Relaxed structures: C16H16N2S4

Hydrostatic pressure was applied to C16H16N2S4. The atoms and the lattice relaxed at each pressure.

C16H16N2S4 (P-1), relaxed in HSE06+D3 (VASP):
{"group": "P-1", "cell": {"a": 5.922, "b": 8.24, "c": 9.152, "alpha": 70.88, "beta": 87.07, "gamma": 80.46}, "sites": [["C", "2i", 0.0175, 0.0018, 0.0811], ["C", "2i", 0.1845, 0.3763, 0.2042], ["C", "2i", 0.2233, 0.3474, 0.3588], ["C", "2i", 0.2339, 0.8813, 0.1544], ["C", "2i", 0.3651, 0.3326, 0.1144], ["C", "2i", 0.3899, 0.7659, 0.6804], ["C", "2i", 0.4416, 0.275, 0.4203], ["C", "2i", 0.4912, 0.2489, 0.584], ["H", "2i", 0.0161, 0.431, 0.1538], ["H", "2i", 0.0259, 0.1346, 0.077], ["H", "2i", 0.0874, 0.381, 0.4325], ["H", "2i", 0.131, 0.036, 0.8478], ["H", "2i", 0.2162, 0.8216, 0.6394], ["H", "2i", 0.235, 0.7484, 0.155], ["H", "2i", 0.3423, 0.3538, 0.9922], ["H", "2i", 0.3877, 0.9249, 0.0941], ["N", "2i", 0.4255, 0.7375, 0.8292], ["S", "2i", 0.2509, 0.8781, 0.3498], ["S", "2i", 0.3126, 0.3358, 0.6903]]}

C16H16N2S4 (P-1), relaxed in r2SCAN+D3(BJ)-ATM (our DFT code):
{"group": "P-1", "cell": {"a": 5.863, "b": 8.113, "c": 9.156, "alpha": 70.84, "beta": 86.63, "gamma": 80.98}, "sites": [["C", "2i", 0.0169, 0.0033, 0.0808], ["C", "2i", 0.1823, 0.3765, 0.205], ["C", "2i", 0.2209, 0.3473, 0.3596], ["C", "2i", 0.233, 0.8809, 0.1544], ["C", "2i", 0.3649, 0.3337, 0.1138], ["C", "2i", 0.388, 0.7649, 0.6822], ["C", "2i", 0.4413, 0.275, 0.4199], ["C", "2i", 0.4906, 0.2497, 0.583], ["H", "2i", 0.0124, 0.4305, 0.1557], ["H", "2i", 0.0281, 0.1384, 0.0748], ["H", "2i", 0.0839, 0.3803, 0.4341], ["H", "2i", 0.1345, 0.0337, 0.8478], ["H", "2i", 0.2128, 0.8195, 0.6423], ["H", "2i", 0.2313, 0.7455, 0.1571], ["H", "2i", 0.3423, 0.3552, 0.9918], ["H", "2i", 0.3902, 0.9238, 0.094], ["N", "2i", 0.4232, 0.7358, 0.8312], ["S", "2i", 0.2493, 0.8804, 0.3505], ["S", "2i", 0.3109, 0.3406, 0.69]]}

C16H16N2S4 (P-1), at 2 GPa, relaxed in HSE06+D3 (VASP):
{"group": "P-1", "cell": {"a": 5.897, "b": 7.503, "c": 8.982, "alpha": 69.08, "beta": 85.34, "gamma": 79.97}, "sites": [["C", "2i", 0.021, 0.011, 0.078], ["C", "2i", 0.1788, 0.3841, 0.2013], ["C", "2i", 0.2193, 0.3545, 0.3581], ["C", "2i", 0.2389, 0.8818, 0.1537], ["C", "2i", 0.3591, 0.3337, 0.108], ["C", "2i", 0.3934, 0.7748, 0.6856], ["C", "2i", 0.4389, 0.2745, 0.4179], ["C", "2i", 0.4894, 0.2489, 0.5831], ["H", "2i", 0.0092, 0.4445, 0.1522], ["H", "2i", 0.0314, 0.1614, 0.058], ["H", "2i", 0.0838, 0.3939, 0.4343], ["H", "2i", 0.1273, 0.0228, 0.8423], ["H", "2i", 0.2196, 0.8401, 0.6451], ["H", "2i", 0.2506, 0.7366, 0.1502], ["H", "2i", 0.3362, 0.3555, 0.9838], ["H", "2i", 0.3939, 0.9381, 0.095], ["N", "2i", 0.4306, 0.745, 0.8366], ["S", "2i", 0.2391, 0.8653, 0.3564], ["S", "2i", 0.2987, 0.3276, 0.697]]}

C16H16N2S4 (P-1), at 2 GPa, relaxed in rVV10 (our DFT code):
{"group": "P-1", "cell": {"a": 5.872, "b": 7.387, "c": 9.006, "alpha": 69.34, "beta": 84.95, "gamma": 80.51}, "sites": [["C", "2i", 0.02, 0.0128, 0.078], ["C", "2i", 0.175, 0.3858, 0.1995], ["C", "2i", 0.2168, 0.3558, 0.3566], ["C", "2i", 0.2387, 0.8833, 0.154], ["C", "2i", 0.356, 0.3355, 0.1038], ["C", "2i", 0.3933, 0.776, 0.6906], ["C", "2i", 0.4385, 0.2749, 0.4149], ["C", "2i", 0.4899, 0.2501, 0.5795], ["H", "2i", 0.0039, 0.4469, 0.1519], ["H", "2i", 0.0303, 0.1669, 0.057], ["H", "2i", 0.0806, 0.3956, 0.434], ["H", "2i", 0.131, 0.0219, 0.8421], ["H", "2i", 0.2184, 0.8429, 0.6514], ["H", "2i", 0.2526, 0.7355, 0.1493], ["H", "2i", 0.3324, 0.3583, 0.9793], ["H", "2i", 0.3965, 0.9429, 0.0977], ["N", "2i", 0.4313, 0.7453, 0.8425], ["S", "2i", 0.2328, 0.8643, 0.3609], ["S", "2i", 0.2963, 0.3307, 0.6961]]}

C16H16N2S4 (P-1), at 2 GPa, relaxed in r2SCAN+D3(BJ) (our DFT code):
{"group": "P-1", "cell": {"a": 5.889, "b": 7.333, "c": 8.967, "alpha": 68.9, "beta": 84.95, "gamma": 80.19}, "sites": [["C", "2i", 0.0226, 0.0153, 0.0762], ["C", "2i", 0.178, 0.3848, 0.2011], ["C", "2i", 0.219, 0.3556, 0.358], ["C", "2i", 0.2401, 0.8839, 0.1524], ["C", "2i", 0.3585, 0.334, 0.1065], ["C", "2i", 0.3933, 0.7771, 0.6874], ["C", "2i", 0.439, 0.2741, 0.4172], ["C", "2i", 0.4892, 0.2491, 0.5821], ["H", "2i", 0.0082, 0.4459, 0.1528], ["H", "2i", 0.0357, 0.1702, 0.0504], ["H", "2i", 0.0838, 0.396, 0.4348], ["H", "2i", 0.1258, 0.0151, 0.8422], ["H", "2i", 0.2196, 0.8441, 0.6476], ["H", "2i", 0.254, 0.7361, 0.1474], ["H", "2i", 0.336, 0.3567, 0.982], ["H", "2i", 0.3962, 0.9433, 0.0961], ["N", "2i", 0.4307, 0.7464, 0.8389], ["S", "2i", 0.2354, 0.8627, 0.3584], ["S", "2i", 0.2954, 0.3266, 0.6985]]}

C16H16N2S4 (P-1), at 2 GPa, relaxed in r2SCAN+D3(BJ)-ATM (our DFT code):
{"group": "P-1", "cell": {"a": 5.881, "b": 7.382, "c": 8.977, "alpha": 69.03, "beta": 85.07, "gamma": 80.32}, "sites": [["C", "2i", 0.0217, 0.014, 0.0769], ["C", "2i", 0.178, 0.3846, 0.2009], ["C", "2i", 0.2192, 0.3554, 0.3576], ["C", "2i", 0.2391, 0.8833, 0.1531], ["C", "2i", 0.3584, 0.3338, 0.1065], ["C", "2i", 0.3934, 0.7771, 0.6876], ["C", "2i", 0.4391, 0.2739, 0.4169], ["C", "2i", 0.4896, 0.2492, 0.5816], ["H", "2i", 0.0083, 0.4458, 0.1525], ["H", "2i", 0.0344, 0.1674, 0.0532], ["H", "2i", 0.0842, 0.3957, 0.4343], ["H", "2i", 0.1272, 0.0178, 0.8424], ["H", "2i", 0.2196, 0.8438, 0.6478], ["H", "2i", 0.2517, 0.7362, 0.1488], ["H", "2i", 0.3357, 0.3565, 0.9821], ["H", "2i", 0.3956, 0.9415, 0.0963], ["N", "2i", 0.4309, 0.7465, 0.8389], ["S", "2i", 0.2357, 0.864, 0.3584], ["S", "2i", 0.2967, 0.3283, 0.6972]]}

C16H16N2S4 (P-1), at 4 GPa, relaxed in HSE06+D3 (VASP):
{"group": "P-1", "cell": {"a": 5.825, "b": 7.17, "c": 8.881, "alpha": 68.42, "beta": 84.54, "gamma": 79.95}, "sites": [["C", "2i", 0.0243, 0.0176, 0.0751], ["C", "2i", 0.1737, 0.3848, 0.2002], ["C", "2i", 0.2149, 0.355, 0.3582], ["C", "2i", 0.243, 0.8831, 0.1526], ["C", "2i", 0.3569, 0.3344, 0.1046], ["C", "2i", 0.3927, 0.7774, 0.6884], ["C", "2i", 0.4372, 0.274, 0.4169], ["C", "2i", 0.4878, 0.2489, 0.5829], ["H", "2i", 0.0018, 0.4456, 0.152], ["H", "2i", 0.0386, 0.1766, 0.045], ["H", "2i", 0.0775, 0.395, 0.4364], ["H", "2i", 0.1254, 0.0102, 0.841], ["H", "2i", 0.2171, 0.8458, 0.648], ["H", "2i", 0.2583, 0.7324, 0.1466], ["H", "2i", 0.3346, 0.357, 0.979], ["H", "2i", 0.4011, 0.9445, 0.0958], ["N", "2i", 0.4303, 0.7462, 0.8408], ["S", "2i", 0.2347, 0.8593, 0.3591], ["S", "2i", 0.2909, 0.3241, 0.7002]]}

C16H16N2S4 (P-1), at 4 GPa, relaxed in rVV10 (our DFT code):
{"group": "P-1", "cell": {"a": 5.854, "b": 7.094, "c": 8.919, "alpha": 68.25, "beta": 84.09, "gamma": 80.03}, "sites": [["C", "2i", 0.0242, 0.0201, 0.0744], ["C", "2i", 0.1715, 0.3858, 0.1993], ["C", "2i", 0.2135, 0.3559, 0.3575], ["C", "2i", 0.2436, 0.8856, 0.152], ["C", "2i", 0.3545, 0.336, 0.1015], ["C", "2i", 0.393, 0.7778, 0.6921], ["C", "2i", 0.437, 0.2744, 0.4149], ["C", "2i", 0.4881, 0.2497, 0.5803], ["H", "2i", 0.0012, 0.5533, 0.8477], ["H", "2i", 0.0375, 0.1829, 0.0412], ["H", "2i", 0.0761, 0.396, 0.4366], ["H", "2i", 0.1259, 0.0077, 0.8407], ["H", "2i", 0.217, 0.8476, 0.6529], ["H", "2i", 0.2626, 0.7326, 0.145], ["H", "2i", 0.3316, 0.3595, 0.9757], ["H", "2i", 0.4018, 0.9509, 0.0968], ["N", "2i", 0.4312, 0.7459, 0.8454], ["S", "2i", 0.2298, 0.8576, 0.3627], ["S", "2i", 0.2889, 0.3254, 0.7004]]}

C16H16N2S4 (P-1), at 4 GPa, relaxed in r2SCAN+D3(BJ) (our DFT code):
{"group": "P-1", "cell": {"a": 5.859, "b": 7.031, "c": 8.874, "alpha": 67.94, "beta": 84.24, "gamma": 79.79}, "sites": [["C", "2i", 0.027, 0.0229, 0.0723], ["C", "2i", 0.1728, 0.3844, 0.2004], ["C", "2i", 0.2143, 0.3555, 0.3585], ["C", "2i", 0.2455, 0.8861, 0.1503], ["C", "2i", 0.3559, 0.3347, 0.1037], ["C", "2i", 0.3934, 0.7776, 0.6895], ["C", "2i", 0.4366, 0.2743, 0.4167], ["C", "2i", 0.4864, 0.2491, 0.5826], ["H", "2i", 0.0011, 0.4443, 0.1528], ["H", "2i", 0.0436, 0.1862, 0.034], ["H", "2i", 0.0776, 0.3956, 0.437], ["H", "2i", 0.1205, 0.9995, 0.8418], ["H", "2i", 0.2182, 0.8468, 0.6495], ["H", "2i", 0.2646, 0.7332, 0.1425], ["H", "2i", 0.334, 0.3577, 0.978], ["H", "2i", 0.4024, 0.9513, 0.0958], ["N", "2i", 0.4311, 0.7461, 0.8423], ["S", "2i", 0.2332, 0.8552, 0.3603], ["S", "2i", 0.2867, 0.3206, 0.7028]]}

C16H16N2S4 (P-1), at 4 GPa, relaxed in r2SCAN+D3(BJ)-ATM (our DFT code):
{"group": "P-1", "cell": {"a": 5.856, "b": 7.064, "c": 8.884, "alpha": 68.04, "beta": 84.3, "gamma": 79.96}, "sites": [["C", "2i", 0.0266, 0.0223, 0.0726], ["C", "2i", 0.174, 0.385, 0.2002], ["C", "2i", 0.2154, 0.3562, 0.3582], ["C", "2i", 0.2449, 0.8862, 0.1505], ["C", "2i", 0.3567, 0.3346, 0.1039], ["C", "2i", 0.3933, 0.7784, 0.6891], ["C", "2i", 0.4372, 0.2742, 0.4167], ["C", "2i", 0.4871, 0.2491, 0.5824], ["H", "2i", 0.0026, 0.4457, 0.1524], ["H", "2i", 0.0432, 0.1846, 0.0355], ["H", "2i", 0.0791, 0.3972, 0.4363], ["H", "2i", 0.1211, 0.0011, 0.8418], ["H", "2i", 0.2185, 0.8481, 0.649], ["H", "2i", 0.2635, 0.7341, 0.1429], ["H", "2i", 0.3348, 0.3576, 0.9783], ["H", "2i", 0.402, 0.9511, 0.0959], ["N", "2i", 0.4308, 0.7469, 0.8418], ["S", "2i", 0.233, 0.8561, 0.3602], ["S", "2i", 0.2881, 0.3215, 0.7022]]}
